Relaxed structures: CuIn2SnO6

Biaxial strain was applied to CuIn2SnO6 in the (0001) plane. Positive strain is tensile. Indices refer to the conventional cell of the ordered crystal (P-6m2). The atoms and the rest of the lattice relaxed, so that the only stress is the imposed one.

CuIn2SnO6 (P-6m2), spin-polarized, unstable to distortion according to a learned potential, relaxed in r2SCAN (VASP):
{"group": "P-6m2", "cell": {"a": 3.537, "c": 11.584}, "sites": [["Cu", "1a", 0, 0, 0], ["In", "2i", "2/3", "1/3", 0.2207], ["O", "1e", "2/3", "1/3", 0], ["O", "1f", "2/3", "1/3", 0.5], ["O", "2g", 0, 0, 0.1662], ["O", "2h", "1/3", "2/3", 0.3273], ["Sn", "1d", "1/3", "2/3", 0.5]]}

CuIn2SnO6 (P-6m2), -1% biaxial strain in the (0001) plane, spin-polarized, relaxed in r2SCAN (VASP):
{"group": "P-6m2", "cell": {"a": 3.502, "c": 11.71}, "sites": [["Cu", "1a", 0, 0, 0], ["In", "2i", "2/3", "1/3", 0.2224], ["O", "1e", "2/3", "1/3", 0], ["O", "1f", "2/3", "1/3", 0.5], ["O", "2g", 0, 0, 0.1653], ["O", "2h", "1/3", "2/3", 0.3284], ["Sn", "1d", "1/3", "2/3", 0.5]]}

CuIn2SnO6 (P-6m2), -1% biaxial strain in the (0001) plane, spin-polarized, relaxed in PBEsol (VASP):
{"group": "P-6m2", "cell": {"a": 3.505, "c": 11.654}, "sites": [["Cu", "1a", 0, 0, 0], ["In", "2i", "2/3", "1/3", 0.2223], ["O", "1e", "2/3", "1/3", 0], ["O", "1f", "2/3", "1/3", 0.5], ["O", "2g", 0, 0, 0.164], ["O", "2h", "1/3", "2/3", 0.3266], ["Sn", "1d", "1/3", "2/3", 0.5]]}

CuIn2SnO6 (P-6m2), -0.5% biaxial strain in the (0001) plane, spin-polarized, relaxed in r2SCAN (VASP):
{"group": "P-6m2", "cell": {"a": 3.519, "c": 11.646}, "sites": [["Cu", "1a", 0, 0, 0], ["In", "2i", "2/3", "1/3", 0.2216], ["O", "1e", "2/3", "1/3", 0], ["O", "1f", "2/3", "1/3", 0.5], ["O", "2g", 0, 0, 0.1657], ["O", "2h", "1/3", "2/3", 0.3279], ["Sn", "1d", "1/3", "2/3", 0.5]]}

CuIn2SnO6 (P-6m2), -0.5% biaxial strain in the (0001) plane, spin-polarized, relaxed in PBEsol (VASP):
{"group": "P-6m2", "cell": {"a": 3.523, "c": 11.589}, "sites": [["Cu", "1a", 0, 0, 0], ["In", "2i", "2/3", "1/3", 0.2215], ["O", "1e", "2/3", "1/3", 0], ["O", "1f", "2/3", "1/3", 0.5], ["O", "2g", 0, 0, 0.1642], ["O", "2h", "1/3", "2/3", 0.3258], ["Sn", "1d", "1/3", "2/3", 0.5]]}

CuIn2SnO6 (P-6m2), +0.5% biaxial strain in the (0001) plane, spin-polarized, relaxed in r2SCAN (VASP):
{"group": "P-6m2", "cell": {"a": 3.555, "c": 11.524}, "sites": [["Cu", "1a", 0, 0, 0], ["In", "2i", "2/3", "1/3", 0.2198], ["O", "1e", "2/3", "1/3", 0], ["O", "1f", "2/3", "1/3", 0.5], ["O", "2g", 0, 0, 0.1666], ["O", "2h", "1/3", "2/3", 0.3268], ["Sn", "1d", "1/3", "2/3", 0.5]]}

CuIn2SnO6 (P-6m2), +0.5% biaxial strain in the (0001) plane, spin-polarized, relaxed in PBEsol (VASP):
{"group": "P-6m2", "cell": {"a": 3.559, "c": 11.473}, "sites": [["Cu", "1a", 0, 0, 0], ["In", "2i", "2/3", "1/3", 0.2203], ["O", "1e", "2/3", "1/3", 0], ["O", "1f", "2/3", "1/3", 0.5], ["O", "2g", 0, 0, 0.1649], ["O", "2h", "1/3", "2/3", 0.3245], ["Sn", "1d", "1/3", "2/3", 0.5]]}

CuIn2SnO6 (P-6m2), +1% biaxial strain in the (0001) plane, spin-polarized, relaxed in r2SCAN (VASP):
{"group": "P-6m2", "cell": {"a": 3.573, "c": 11.465}, "sites": [["Cu", "1a", 0, 0, 0], ["In", "2i", "2/3", "1/3", 0.219], ["O", "1e", "2/3", "1/3", 0], ["O", "1f", "2/3", "1/3", 0.5], ["O", "2g", 0, 0, 0.1671], ["O", "2h", "1/3", "2/3", 0.3263], ["Sn", "1d", "1/3", "2/3", 0.5]]}

CuIn2SnO6 (P-6m2), +1% biaxial strain in the (0001) plane, spin-polarized, relaxed in PBEsol (VASP):
{"group": "P-6m2", "cell": {"a": 3.576, "c": 11.417}, "sites": [["Cu", "1a", 0, 0, 0], ["In", "2i", "2/3", "1/3", 0.2197], ["O", "1e", "2/3", "1/3", 0], ["O", "1f", "2/3", "1/3", 0.5], ["O", "2g", 0, 0, 0.1653], ["O", "2h", "1/3", "2/3", 0.3238], ["Sn", "1d", "1/3", "2/3", 0.5]]}

CuIn2SnO6 (P-6m2), +1% biaxial strain in the (0001) plane, other dimensions held, spin-polarized, relaxed in r2SCAN (VASP):
{"group": "P-6m2", "cell": {"a": 3.573, "c": 11.584}, "sites": [["Cu", "1a", 0, 0, 0], ["In", "2i", "2/3", "1/3", 0.2197], ["O", "1e", "2/3", "1/3", 0], ["O", "1f", "2/3", "1/3", 0.5], ["O", "2g", 0, 0, 0.1665], ["O", "2h", "1/3", "2/3", 0.3271], ["Sn", "1d", "1/3", "2/3", 0.5]]}

CuIn2SnO6 (P-6m2), +1% biaxial strain in the (0001) plane, other dimensions held, spin-polarized, relaxed in PBEsol (VASP):
{"group": "P-6m2", "cell": {"a": 3.576, "c": 11.53}, "sites": [["Cu", "1a", 0, 0, 0], ["In", "2i", "2/3", "1/3", 0.2201], ["O", "1e", "2/3", "1/3", 0], ["O", "1f", "2/3", "1/3", 0.5], ["O", "2g", 0, 0, 0.1647], ["O", "2h", "1/3", "2/3", 0.3248], ["Sn", "1d", "1/3", "2/3", 0.5]]}
